Crystal record: Nb2Mn (I4/mcm)

Nb2Mn was built from Nb2Fe (I4/mcm) by replacing Fe by Mn.

How was it computed?
We optimised the atoms and lattice with plane-wave r2SCAN in our DFT code, keeping the symmetry. For comparison we relaxed it with the hybrid HSE06 (our DFT code) and PBEsol (our DFT code).

Computing times, on virtual CPUs of a shared AMD EPYC server
Method | k-points | One run
r2SCAN (our DFT code) | 10×10×10 | 1.7 min on 1 CPU
PBEsol (our DFT code) | 10×10×10 | 59 s on 1 CPU
r2SCAN+SOC (VASP) | 10×10×10 | not given
r2SCAN+rVV10 (our DFT code) | 10×10×10 | 51 s on 4 CPUs
OFR2 (VASP) | 10×10×10 | not given
HSE06 (our DFT code) | 8×8×8 | 40 s on 12 CPUs
HISS (our DFT code) | 8×8×8 | 51 s on 12 CPUs
One run is the wall time to compute the 6-atom cell from scratch, at fixed geometry with those k-points, plus any analysis of its bands, orbitals and charges, which differs between methods.

r2SCAN tends to overstate a metal's moments. The formation energy's elemental references include antiferromagnetic fcc Mn. HSE06 tends to make a metal's bands too wide and its moments too large, so a GGA is often nearer to measurement. Bulk Nb2Mn was computed with parallel spins. At its relaxed geometry under PBEsol, one antiparallel start ends within 15 meV per magnetic atom, so the true order is left open. That test may not hold for r2SCAN, which finds much larger moments.

Where are the atoms?
{"space_group": "I4/mcm (No. 140)", "abc_angstrom": [6.201, 6.201, 5.105], "angles": [90, 90, 90], "sites": [["Mn", "4a", 0, 0, 0.25], ["Nb", "8h", 0.339, 0.161, 0]]}

What is known of its stability?
At 0 K, r2SCAN finds no imaginary vibration at the zone centre. In r2SCAN it is unstable against its elements.

What does the calculation predict?
Formation energy (eV/atom): r2SCAN gives 0.104, HSE06 gives 0.362, PBEsol gives 0.026
Spin moment per atom (μB): r2SCAN gives 0.49, HSE06 gives 0.55, PBEsol gives 0.15
Volume per atom (Å³): r2SCAN gives 16.36, HSE06 gives 17.06, PBEsol gives 15.53
Bulk modulus (GPa): HSE06 gives 125

It has no band gap in r2SCAN, and the states at the Fermi level are mainly Nb d and Mn d. It has none in HSE06 or HISS either. The machine-learned potential MACE-MPA-0 disagrees on the bulk modulus, giving 174 GPa.